Relaxed structures: Li2HgSiS2Se2

The Li and Hg atoms of Li2HgSiS2Se2 were arranged in different patterns on the sites that they share. All patterns used one cell of 16 atoms with 6 of these sites, and the atoms and the lattice relaxed.

Li2HgSiS2Se2 (C2), relaxed in HSE06 (VASP):
{"group": "C2", "cell": {"a": 8.157, "b": 10.86, "c": 5.725, "beta": 134.56}, "sites": [["Hg", "2b", 0, 0.487, 0.5], ["Li", "2a", 0, 0.2275, 0], ["Li", "2b", 0, 0.0044, 0.5], ["S", "4c", 0.2248, 0.6268, 0.0138], ["Se", "4c", 0.2135, 0.8523, 0.4603], ["Si", "2a", 0, 0.734, 0]]}

Li2HgSiS2Se2 (C2), relaxed in PBEsol (VASP):
{"group": "C2", "cell": {"a": 8.105, "b": 10.79, "c": 5.677, "beta": 134.33}, "sites": [["Hg", "2b", 0, 0.4863, 0.5], ["Li", "2a", 0, 0.2257, 0], ["Li", "2b", 0, 0.0065, 0.5], ["S", "4c", 0.2266, 0.6263, 0.0129], ["Se", "4c", 0.2143, 0.8528, 0.466], ["Si", "2a", 0, 0.7345, 0]]}

Li2HgSiS2Se2 (C2), relaxed in r2SCAN (VASP):
{"group": "C2", "cell": {"a": 8.157, "b": 10.86, "c": 5.722, "beta": 134.55}, "sites": [["Hg", "2b", 0, 0.4855, 0.5], ["Li", "2a", 0, 0.2273, 0], ["Li", "2b", 0, 0.0054, 0.5], ["S", "4c", 0.2259, 0.6271, 0.0149], ["Se", "4c", 0.2125, 0.8524, 0.4615], ["Si", "2a", 0, 0.7339, 0]]}

Li2HgSiS2Se2 (Aem2), relaxed in PBEsol (VASP):
{"group": "Aem2", "cell": {"a": 8.116, "b": 8.186, "c": 10.684}, "sites": [["Hg", "4a", 0, 0, 0.235], ["Li", "4b", 0.5, 0, 0.2598], ["Li", "4c", 0.2717, 0.25, 0.9758], ["S", "4c", 0.0187, 0.25, 0.3859], ["S", "4c", 0.4581, 0.25, 0.3646], ["Se", "8d", 0.2688, 0.0186, 0.6032], ["Si", "4c", 0.252, 0.25, 0.4836]]}

Li2HgSiS2Se2 (Aem2), relaxed in r2SCAN (VASP):
{"group": "Aem2", "cell": {"a": 8.168, "b": 8.214, "c": 10.781}, "sites": [["Hg", "4a", 0, 0, 0.2321], ["Li", "4b", 0.5, 0, 0.2598], ["Li", "4c", 0.2704, 0.25, 0.9784], ["S", "4c", 0.0218, 0.25, 0.3863], ["S", "4c", 0.4583, 0.25, 0.3664], ["Se", "8d", 0.269, 0.0208, 0.6026], ["Si", "4c", 0.2529, 0.25, 0.4828]]}

Li2HgSiS2Se2 (Ama2), relaxed in PBEsol (VASP):
{"group": "Ama2", "cell": {"a": 8.143, "b": 8.148, "c": 10.738}, "sites": [["Hg", "4a", 0, 0, 0.7539], ["Li", "4a", 0, 0, 0.2409], ["Li", "4b", 0.25, 0.2329, 0.9745], ["S", "8c", 0.0308, 0.2376, 0.3759], ["Se", "4b", 0.25, 0.0113, 0.5941], ["Se", "4b", 0.25, 0.4775, 0.61], ["Si", "4b", 0.25, 0.2582, 0.4859]]}

Li2HgSiS2Se2 (Ama2), relaxed in r2SCAN (VASP):
{"group": "Ama2", "cell": {"a": 8.172, "b": 8.196, "c": 10.834}, "sites": [["Hg", "4a", 0, 0, 0.7565], ["Li", "4a", 0, 0, 0.2381], ["Li", "4b", 0.25, 0.2395, 0.9772], ["S", "8c", 0.0322, 0.2361, 0.376], ["Se", "4b", 0.25, 0.0149, 0.5958], ["Se", "4b", 0.25, 0.4765, 0.6062], ["Si", "4b", 0.25, 0.257, 0.4852]]}
